Crystal record: Sc2SnN (P63/mmc)

The starting structure is a calculated one, made by putting other elements into a structure from the Materials Project or the Crystallography Open Database and relaxing it with the learned potential PET-OMat.

Our DFT code relaxed the cell in r2SCAN, with our DFT code's soft PAW datasets, plane waves to 500 eV, Gaussian smearing of 0.1 eV. A copy was also relaxed with PBEsol (our DFT code) and the machine-learned potential PET-OMat-S.

Computing times, on virtual CPUs of a shared AMD EPYC server
Method | k-points | One run
r2SCAN (our DFT code) | 13×13×3 | 30 s on 1 CPU
r2SCAN (VASP) | 13×13×3 | not given
PBEsol (our DFT code) | 13×13×3 | 18 s on 1 CPU
MS-B86bl (VASP) | 13×13×3 | not given
r2SCAN+SOC (our DFT code) | 13×13×3 | 64 s on 1 CPU
HSE06 (our DFT code) | 12×12×3 | 38 s on 8 CPUs
PET-OMat-S | n/a | under 1 s on 1 CPU
One run is the wall time to compute the 8-atom cell from scratch, at fixed geometry with those k-points, plus any analysis of its bands, orbitals and charges, which differs between methods.

The density of states is a broadened average over interpolated bands, and can be 20% or more from the value at the Fermi level itself.

Property | r2SCAN | PBEsol | PET-OMat-S
Formation energy (eV/atom) | −1.426 | −1.422 | −1.309
Volume per atom (Å³) | 16.94 | 16.52 | 17.19
Bulk modulus (GPa) | n/a | 117 | 104
Density of states at E_F (states/eV per atom) | 0.30 | 0.31 | n/a
Shear modulus (GPa) | n/a | 80 | 69
Debye temperature from elasticity (K) | n/a | 490 | 458
Highest phonon at Γ (cm⁻¹) | n/a | 488 | 457

It has no band gap in r2SCAN, and the states at the Fermi level are mainly Sc d. It has none in HSE06 either.

At 0 K, PBEsol finds no imaginary vibration at the zone centre.

The crystal is hexagonal (P63/mmc). Its primitive cell in JSON:
{"lattice_angstrom": [[3.2949, 0.0, 0.0], [-1.6474, 2.8534, 0.0], [0.0, 0.0, 14.4116]], "species": ["N", "N", "Sc", "Sc", "Sc", "Sc", "Sn", "Sn"], "fractional": [[0.0, 0.0, 0.0], [0.0, 0.0, 0.5], [0.3333, 0.6667, 0.5819], [0.6667, 0.3333, 0.4181], [0.6667, 0.3333, 0.0819], [0.3333, 0.6667, 0.9181], [0.3333, 0.6667, 0.25], [0.6667, 0.3333, 0.75]]}